Relaxed structures: Ga3As2Sb

In Ga3As2Sb, one Sb atom in 4 was replaced by Ge, Se or Sn. All runs used one cell of 24 atoms, in which the atoms and the lattice relaxed.

Ge substituting for Sb in Ga3As2Sb (P3m1), 1 in 4, relaxed in PBEsol (GPAW):
{"group": "P3m1", "cell": {"a": 8.165, "c": 10.112}, "sites": [["As", "1b", "1/3", "2/3", 0.7435], ["As", "1c", "2/3", "1/3", 0.4249], ["As", "3d", 0.165, 0.33, 0.4216], ["As", "3d", 0.3322, 0.1661, 0.7462], ["Ga", "1a", 0, 0, 0.331], ["Ga", "1b", "1/3", "2/3", 0.9861], ["Ga", "1c", "2/3", "1/3", 0.669], ["Ga", "3d", 0.0013, 0.5007, 0.3461], ["Ga", "3d", 0.1661, 0.3321, 0.6648], ["Ga", "3d", 0.3125, 0.1562, 0.9884], ["Ge", "1a", 0, 0, 0.0884], ["Sb", "3d", 0.5023, 0.0047, 0.0852]]}

Se substituting for Sb in Ga3As2Sb (P3m1), 1 in 4, relaxed in PBEsol (GPAW):
{"group": "P3m1", "cell": {"a": 8.268, "c": 10.048}, "sites": [["As", "1b", "1/3", "2/3", 0.7359], ["As", "1c", "2/3", "1/3", 0.4273], ["As", "3d", 0.1663, 0.3326, 0.4185], ["As", "3d", 0.3297, 0.1648, 0.7441], ["Ga", "1a", 0, 0, 0.3452], ["Ga", "1b", "1/3", "2/3", 0.9804], ["Ga", "1c", "2/3", "1/3", 0.6752], ["Ga", "3d", 0.1657, 0.3313, 0.6652], ["Ga", "3d", 0.3325, 0.1662, 0.9883], ["Ga", "3d", 0.5009, 0.0018, 0.349], ["Sb", "3d", 0.0042, 0.5021, 0.0861], ["Se", "1a", 0, 0, 0.0825]]}

Sn substituting for Sb in Ga3As2Sb (P3m1), 1 in 4, relaxed in PBEsol (GPAW):
{"group": "P3m1", "cell": {"a": 8.212, "c": 10.208}, "sites": [["As", "1b", "1/3", "2/3", 0.7476], ["As", "1c", "2/3", "1/3", 0.4218], ["As", "3d", 0.1668, 0.3335, 0.425], ["As", "3d", 0.3344, 0.1672, 0.7421], ["Ga", "1a", 0, 0, 0.3457], ["Ga", "1b", "1/3", "2/3", 0.9882], ["Ga", "1c", "2/3", "1/3", 0.6632], ["Ga", "3d", 0.001, 0.5005, 0.3462], ["Ga", "3d", 0.1676, 0.3353, 0.6666], ["Ga", "3d", 0.3279, 0.1639, 0.9818], ["Sb", "3d", 0.5015, 0.003, 0.0857], ["Sn", "1a", 0, 0, 0.0912]]}
